Relaxed structures: Zr5Ga4

In Zr5Ga4, one Zr atom in 20 (14-fold site) was replaced by Na, Hf or Ta. All runs used one cell of 36 atoms, in which the atoms and the lattice relaxed.

Zr5Ga4 (P63/mcm), relaxed in HSEsol:
{"group": "P6_3/mcm", "cell": {"a": 8.31, "c": 5.689}, "sites": [["Ga", "2b", 0, 0, 0], ["Ga", "6g", 0, 0.3783, 0.25], ["Zr", "4d", "1/3", "2/3", 0], ["Zr", "6g", 0, 0.2747, 0.75]]}

Na substituting for Zr (14-fold site) in Zr5Ga4 (P63/mcm), 1 in 20, relaxed in r2SCAN:
{"group": "P312", "cell": {"a": 8.371, "c": 11.541}, "sites": [["Ga", "1a", 0, 0, 0], ["Ga", "1b", 0, 0, 0.5], ["Ga", "2g", 0, 0, 0.2486], ["Ga", "6l", 0.3804, 0.0062, 0.8714], ["Ga", "6l", 0.3805, 0.001, 0.3746], ["Na", "1c", "1/3", "2/3", 0], ["Zr", "1d", "1/3", "2/3", 0.5], ["Zr", "1e", "2/3", "1/3", 0], ["Zr", "1f", "2/3", "1/3", 0.5], ["Zr", "2h", "1/3", "2/3", 0.2529], ["Zr", "2i", "2/3", "1/3", 0.2505], ["Zr", "6l", 0.0021, 0.2762, 0.6247], ["Zr", "6l", 0.0024, 0.2791, 0.1254]]}

Na substituting for Zr (14-fold site) in Zr5Ga4 (P63/mcm), 1 in 20, relaxed in PBEsol:
{"group": "P312", "cell": {"a": 8.307, "c": 11.373}, "sites": [["Ga", "1a", 0, 0, 0], ["Ga", "1b", 0, 0, 0.5], ["Ga", "2g", 0, 0, 0.2486], ["Ga", "6l", 0.3787, 0.0016, 0.3748], ["Ga", "6l", 0.3789, 0.0068, 0.8721], ["Na", "1c", "1/3", "2/3", 0], ["Zr", "1d", "1/3", "2/3", 0.5], ["Zr", "1e", "2/3", "1/3", 0], ["Zr", "1f", "2/3", "1/3", 0.5], ["Zr", "2h", "1/3", "2/3", 0.2551], ["Zr", "2i", "2/3", "1/3", 0.251], ["Zr", "6l", 0.0022, 0.279, 0.625], ["Zr", "6l", 0.0032, 0.2823, 0.1256]]}

Na substituting for Zr (14-fold site) in Zr5Ga4 (P63/mcm), 1 in 20, relaxed in r2SCAN+SOC:
{"group": "P312", "cell": {"a": 8.37, "c": 11.545}, "sites": [["Ga", "1a", 0, 0, 0], ["Ga", "1b", 0, 0, 0.5], ["Ga", "2g", 0, 0, 0.2485], ["Ga", "6l", 0.3804, 0.0062, 0.8713], ["Ga", "6l", 0.3805, 0.001, 0.3747], ["Na", "1c", "1/3", "2/3", 0], ["Zr", "1d", "1/3", "2/3", 0.5], ["Zr", "1e", "2/3", "1/3", 0], ["Zr", "1f", "2/3", "1/3", 0.5], ["Zr", "2h", "1/3", "2/3", 0.2528], ["Zr", "2i", "2/3", "1/3", 0.2506], ["Zr", "6l", 0.002, 0.2761, 0.6248], ["Zr", "6l", 0.0024, 0.2793, 0.1253]]}

Na substituting for Zr (14-fold site) in Zr5Ga4 (P63/mcm), 1 in 20, relaxed in HSE06:
{"group": "P312", "cell": {"a": 8.359, "c": 11.567}, "sites": [["Ga", "1a", 0, 0, 0], ["Ga", "1b", 0, 0, 0.5], ["Ga", "2g", 0, 0, 0.2489], ["Ga", "6l", 0.3802, 0.0009, 0.3744], ["Ga", "6l", 0.3806, 0.0074, 0.8712], ["Na", "1c", "1/3", "2/3", 0], ["Zr", "1d", "1/3", "2/3", 0.5], ["Zr", "1e", "2/3", "1/3", 0], ["Zr", "1f", "2/3", "1/3", 0.5], ["Zr", "2h", "1/3", "2/3", 0.2519], ["Zr", "2i", "2/3", "1/3", 0.2506], ["Zr", "6l", 0.0025, 0.279, 0.1251], ["Zr", "6l", 0.0026, 0.277, 0.6246]]}

Na substituting for Zr (14-fold site) in Zr5Ga4 (P63/mcm), 1 in 20, relaxed in HSEsol:
{"group": "P312", "cell": {"a": 8.294, "c": 11.442}, "sites": [["Ga", "1a", 0, 0, 0], ["Ga", "1b", 0, 0, 0.5], ["Ga", "2g", 0, 0, 0.2485], ["Ga", "6l", 0.3793, 0.0009, 0.3745], ["Ga", "6l", 0.3797, 0.0075, 0.8713], ["Na", "1c", "1/3", "2/3", 0], ["Zr", "1d", "1/3", "2/3", 0.5], ["Zr", "1e", "2/3", "1/3", 0], ["Zr", "1f", "2/3", "1/3", 0.5], ["Zr", "2h", "1/3", "2/3", 0.2524], ["Zr", "2i", "2/3", "1/3", 0.2508], ["Zr", "6l", 0.0026, 0.2775, 0.6248], ["Zr", "6l", 0.0028, 0.2805, 0.125]]}

Hf substituting for Zr (14-fold site) in Zr5Ga4 (P63/mcm), 1 in 20, relaxed in r2SCAN:
{"group": "P312", "cell": {"a": 8.378, "c": 11.483}, "sites": [["Ga", "1a", 0, 0, 0], ["Ga", "1b", 0, 0, 0.5], ["Ga", "2g", 0, 0, 0.2502], ["Ga", "6l", 0.0016, 0.3811, 0.8757], ["Ga", "6l", 0.3791, 0.0003, 0.3749], ["Hf", "1c", "1/3", "2/3", 0], ["Zr", "1d", "1/3", "2/3", 0.5], ["Zr", "1e", "2/3", "1/3", 0], ["Zr", "1f", "2/3", "1/3", 0.5], ["Zr", "2h", "1/3", "2/3", 0.2516], ["Zr", "2i", "2/3", "1/3", 0.2495], ["Zr", "6l", 0.2749, 0.0001, 0.1252], ["Zr", "6l", 0.2754, 0.0001, 0.6252]]}

Hf substituting for Zr (14-fold site) in Zr5Ga4 (P63/mcm), 1 in 20, relaxed in PBEsol:
{"group": "P312", "cell": {"a": 8.307, "c": 11.324}, "sites": [["Ga", "1a", 0, 0, 0], ["Ga", "1b", 0, 0, 0.5], ["Ga", "2g", 0, 0, 0.2502], ["Ga", "6l", 0.0012, 0.3789, 0.8756], ["Ga", "6l", 0.3774, 0.0002, 0.375], ["Hf", "1c", "1/3", "2/3", 0], ["Zr", "1d", "1/3", "2/3", 0.5], ["Zr", "1e", "2/3", "1/3", 0], ["Zr", "1f", "2/3", "1/3", 0.5], ["Zr", "2h", "1/3", "2/3", 0.2513], ["Zr", "2i", "2/3", "1/3", 0.2498], ["Zr", "6l", 0.2779, 0.0001, 0.1252], ["Zr", "6l", 0.2783, 0.0001, 0.6251]]}

Hf substituting for Zr (14-fold site) in Zr5Ga4 (P63/mcm), 1 in 20, relaxed in r2SCAN+SOC:
{"group": "P312", "cell": {"a": 8.376, "c": 11.484}, "sites": [["Ga", "1a", 0, 0, 0], ["Ga", "1b", 0, 0, 0.5], ["Ga", "2g", 0, 0, 0.2502], ["Ga", "6l", 0.0016, 0.3812, 0.8759], ["Ga", "6l", 0.3793, 0.0003, 0.375], ["Hf", "1c", "1/3", "2/3", 0], ["Zr", "1d", "1/3", "2/3", 0.5], ["Zr", "1e", "2/3", "1/3", 0], ["Zr", "1f", "2/3", "1/3", 0.5], ["Zr", "2h", "1/3", "2/3", 0.2517], ["Zr", "2i", "2/3", "1/3", 0.2495], ["Zr", "6l", 0.2749, 0.0001, 0.1253], ["Zr", "6l", 0.2754, 0.0001, 0.6252]]}

Hf substituting for Zr (14-fold site) in Zr5Ga4 (P63/mcm), 1 in 20, relaxed in HSE06:
{"group": "P312", "cell": {"a": 8.369, "c": 11.504}, "sites": [["Ga", "1a", 0, 0, 0], ["Ga", "1b", 0, 0, 0.5], ["Ga", "2g", 0, 0, 0.2503], ["Ga", "6l", 0.0013, 0.3805, 0.8756], ["Ga", "6l", 0.3787, 0.0004, 0.3749], ["Hf", "1c", "1/3", "2/3", 0], ["Zr", "1d", "1/3", "2/3", 0.5], ["Zr", "1e", "2/3", "1/3", 0], ["Zr", "1f", "2/3", "1/3", 0.5], ["Zr", "2h", "1/3", "2/3", 0.2528], ["Zr", "2i", "2/3", "1/3", 0.2495], ["Zr", "6l", 0.2741, 0.0001, 0.1254], ["Zr", "6l", 0.2747, 0.0003, 0.6251]]}

Hf substituting for Zr (14-fold site) in Zr5Ga4 (P63/mcm), 1 in 20, relaxed in HSEsol:
{"group": "P312", "cell": {"a": 8.304, "c": 11.381}, "sites": [["Ga", "1a", 0, 0, 0], ["Ga", "1b", 0, 0, 0.5], ["Ga", "2g", 0, 0, 0.2502], ["Ga", "6l", 0.0013, 0.3798, 0.8755], ["Ga", "6l", 0.3779, 0.0004, 0.3749], ["Hf", "1c", "1/3", "2/3", 0], ["Zr", "1d", "1/3", "2/3", 0.5], ["Zr", "1e", "2/3", "1/3", 0], ["Zr", "1f", "2/3", "1/3", 0.5], ["Zr", "2h", "1/3", "2/3", 0.2526], ["Zr", "2i", "2/3", "1/3", 0.2496], ["Zr", "6l", 0.2747, 0.0001, 0.1253], ["Zr", "6l", 0.2752, 0.0002, 0.6251]]}

Ta substituting for Zr (14-fold site) in Zr5Ga4 (P63/mcm), 1 in 20, relaxed in r2SCAN:
{"group": "P312", "cell": {"a": 8.359, "c": 11.433}, "sites": [["Ga", "1a", 0, 0, 0], ["Ga", "1b", 0, 0, 0.5], ["Ga", "2g", 0, 0, 0.2476], ["Ga", "6l", 0.0001, 0.3796, 0.3747], ["Ga", "6l", 0.0032, 0.3817, 0.8769], ["Ta", "1c", "1/3", "2/3", 0], ["Zr", "1d", "1/3", "2/3", 0.5], ["Zr", "1e", "2/3", "1/3", 0], ["Zr", "1f", "2/3", "1/3", 0.5], ["Zr", "2h", "1/3", "2/3", 0.2449], ["Zr", "2i", "2/3", "1/3", 0.2478], ["Zr", "6l", 0.0006, 0.2757, 0.6261], ["Zr", "6l", 0.0013, 0.2793, 0.1227]]}

Ta substituting for Zr (14-fold site) in Zr5Ga4 (P63/mcm), 1 in 20, relaxed in PBEsol:
{"group": "P312", "cell": {"a": 8.289, "c": 11.285}, "sites": [["Ga", "1a", 0, 0, 0], ["Ga", "1b", 0, 0, 0.5], ["Ga", "2g", 0, 0, 0.2483], ["Ga", "6l", 0, 0.3776, 0.3746], ["Ga", "6l", 0.0031, 0.3802, 0.8769], ["Ta", "1c", "1/3", "2/3", 0], ["Zr", "1d", "1/3", "2/3", 0.5], ["Zr", "1e", "2/3", "1/3", 0], ["Zr", "1f", "2/3", "1/3", 0.5], ["Zr", "2h", "1/3", "2/3", 0.2458], ["Zr", "2i", "2/3", "1/3", 0.2481], ["Zr", "6l", 0.0006, 0.2791, 0.6259], ["Zr", "6l", 0.0012, 0.2816, 0.1232]]}

Ta substituting for Zr (14-fold site) in Zr5Ga4 (P63/mcm), 1 in 20, relaxed in r2SCAN+SOC:
{"group": "P312", "cell": {"a": 8.359, "c": 11.436}, "sites": [["Ga", "1a", 0, 0, 0], ["Ga", "1b", 0, 0, 0.5], ["Ga", "2g", 0, 0, 0.2477], ["Ga", "6l", 0.0001, 0.3797, 0.3748], ["Ga", "6l", 0.0032, 0.3819, 0.8771], ["Ta", "1c", "1/3", "2/3", 0], ["Zr", "1d", "1/3", "2/3", 0.5], ["Zr", "1e", "2/3", "1/3", 0], ["Zr", "1f", "2/3", "1/3", 0.5], ["Zr", "2h", "1/3", "2/3", 0.245], ["Zr", "2i", "2/3", "1/3", 0.2478], ["Zr", "6l", 0.0006, 0.2758, 0.6262], ["Zr", "6l", 0.0013, 0.2792, 0.1228]]}

Ta substituting for Zr (14-fold site) in Zr5Ga4 (P63/mcm), 1 in 20, relaxed in HSE06:
{"group": "P312", "cell": {"a": 8.345, "c": 11.46}, "sites": [["Ga", "1a", 0, 0, 0], ["Ga", "1b", 0, 0, 0.5], ["Ga", "2g", 0, 0, 0.2465], ["Ga", "6l", 0, 0.3796, 0.3753], ["Ga", "6l", 0.0029, 0.3805, 0.8762], ["Ta", "1c", "1/3", "2/3", 0], ["Zr", "1d", "1/3", "2/3", 0.5], ["Zr", "1e", "2/3", "1/3", 0], ["Zr", "1f", "2/3", "1/3", 0.5], ["Zr", "2h", "1/3", "2/3", 0.2438], ["Zr", "2i", "2/3", "1/3", 0.247], ["Zr", "6l", 0.0007, 0.275, 0.6264], ["Zr", "6l", 0.0013, 0.2808, 0.1222]]}

Ta substituting for Zr (14-fold site) in Zr5Ga4 (P63/mcm), 1 in 20, relaxed in HSEsol:
{"group": "P312", "cell": {"a": 8.281, "c": 11.342}, "sites": [["Ga", "1a", 0, 0, 0], ["Ga", "1b", 0, 0, 0.5], ["Ga", "2g", 0, 0, 0.2467], ["Ga", "6l", 0.0031, 0.3801, 0.8764], ["Ga", "6l", 0.3788, 0.0001, 0.3752], ["Ta", "1c", "1/3", "2/3", 0], ["Zr", "1d", "1/3", "2/3", 0.5], ["Zr", "1e", "2/3", "1/3", 0], ["Zr", "1f", "2/3", "1/3", 0.5], ["Zr", "2h", "1/3", "2/3", 0.2442], ["Zr", "2i", "2/3", "1/3", 0.2469], ["Zr", "6l", 0.0007, 0.2756, 0.6264], ["Zr", "6l", 0.0012, 0.2811, 0.1224]]}
